Relaxed structures: Sc2CoIn8

In Sc2CoIn8, every Sc atom was replaced by Y, Zr or La. Each began in the structure of Sc2CoIn8, and the atoms and the lattice relaxed within its symmetry.

Sc2CoIn8 (P4/mmm), relaxed in GAM (VASP):
{"group": "P4/mmm", "cell": {"a": 4.561, "c": 11.927}, "sites": [["Co", "1a", 0, 0, 0], ["In", "2e", 0, 0.5, 0.5], ["In", "2h", 0.5, 0.5, 0.311], ["In", "4i", 0, 0.5, 0.1242], ["Sc", "2g", 0, 0, 0.3082]]}

Y2CoIn8 (P4/mmm), relaxed in r2SCAN (our DFT code):
{"group": "P4/mmm", "cell": {"a": 4.564, "c": 12.116}, "sites": [["Co", "1a", 0, 0, 0], ["In", "2e", 0, 0.5, 0.5], ["In", "2h", 0.5, 0.5, 0.3069], ["In", "4i", 0, 0.5, 0.1181], ["Y", "2g", 0, 0, 0.3065]]}

Y2CoIn8 (P4/mmm), relaxed in PBEsol (our DFT code):
{"group": "P4/mmm", "cell": {"a": 4.521, "c": 12.002}, "sites": [["Co", "1a", 0, 0, 0], ["In", "2e", 0, 0.5, 0.5], ["In", "2h", 0.5, 0.5, 0.3079], ["In", "4i", 0, 0.5, 0.1188], ["Y", "2g", 0, 0, 0.3068]]}

Y2CoIn8 (P4/mmm), relaxed in GAM (VASP):
{"group": "P4/mmm", "cell": {"a": 4.643, "c": 12.204}, "sites": [["Co", "1a", 0, 0, 0], ["In", "2e", 0, 0.5, 0.5], ["In", "2h", 0.5, 0.5, 0.3098], ["In", "4i", 0, 0.5, 0.1204], ["Y", "2g", 0, 0, 0.3069]]}

Zr2CoIn8 (P4/mmm), relaxed in PBEsol (our DFT code):
{"group": "P4/mmm", "cell": {"a": 4.448, "c": 11.591}, "sites": [["Co", "1a", 0, 0, 0], ["In", "2e", 0, 0.5, 0.5], ["In", "2h", 0.5, 0.5, 0.31], ["In", "4i", 0, 0.5, 0.1236], ["Zr", "2g", 0, 0, 0.3112]]}

Zr2CoIn8 (P4/mmm), relaxed in GAM (VASP):
{"group": "P4/mmm", "cell": {"a": 4.543, "c": 11.833}, "sites": [["Co", "1a", 0, 0, 0], ["In", "2e", 0, 0.5, 0.5], ["In", "2h", 0.5, 0.5, 0.3119], ["In", "4i", 0, 0.5, 0.1245], ["Zr", "2g", 0, 0, 0.311]]}

La2CoIn8 (P4/mmm), relaxed in PBEsol (our DFT code):
{"group": "P4/mmm", "cell": {"a": 4.626, "c": 12.298}, "sites": [["Co", "1a", 0, 0, 0], ["In", "2e", 0, 0.5, 0.5], ["In", "2h", 0.5, 0.5, 0.3063], ["In", "4i", 0, 0.5, 0.1152], ["La", "2g", 0, 0, 0.3041]]}

La2CoIn8 (P4/mmm), relaxed in GAM (VASP):
{"group": "P4/mmm", "cell": {"a": 4.758, "c": 12.523}, "sites": [["Co", "1a", 0, 0, 0], ["In", "2e", 0, 0.5, 0.5], ["In", "2h", 0.5, 0.5, 0.3082], ["In", "4i", 0, 0.5, 0.1171], ["La", "2g", 0, 0, 0.3044]]}

La2CoIn8 (P4/mmm), relaxed in HSE06 (our DFT code):
{"group": "P4/mmm", "cell": {"a": 4.669, "c": 12.425}, "sites": [["Co", "1a", 0, 0, 0], ["In", "2e", 0, 0.5, 0.5], ["In", "2h", 0.5, 0.5, 0.3046], ["In", "4i", 0, 0.5, 0.1142], ["La", "2g", 0, 0, 0.3041]]}

Y2CoIn8 (P4/mmm), held on the lattice of Sc2CoIn8, relaxed in r2SCAN (our DFT code):
{"group": "P4/mmm", "cell": {"a": 4.48, "c": 11.818}, "sites": [["Co", "1a", 0, 0, 0], ["In", "2e", 0, 0.5, 0.5], ["In", "2h", 0.5, 0.5, 0.3073], ["In", "4i", 0, 0.5, 0.1194], ["Y", "2g", 0, 0, 0.3078]]}

Y2CoIn8 (P4/mmm), held on the lattice of Sc2CoIn8, relaxed in PBEsol (our DFT code):
{"group": "P4/mmm", "cell": {"a": 4.444, "c": 11.724}, "sites": [["Co", "1a", 0, 0, 0], ["In", "2e", 0, 0.5, 0.5], ["In", "2h", 0.5, 0.5, 0.3083], ["In", "4i", 0, 0.5, 0.12], ["Y", "2g", 0, 0, 0.3079]]}

Y2CoIn8 (P4/mmm), held on the lattice of Sc2CoIn8, relaxed in GAM (VASP):
{"group": "P4/mmm", "cell": {"a": 4.561, "c": 11.928}, "sites": [["Co", "1a", 0, 0, 0], ["In", "2e", 0, 0.5, 0.5], ["In", "2h", 0.5, 0.5, 0.3098], ["In", "4i", 0, 0.5, 0.1211], ["Y", "2g", 0, 0, 0.3078]]}
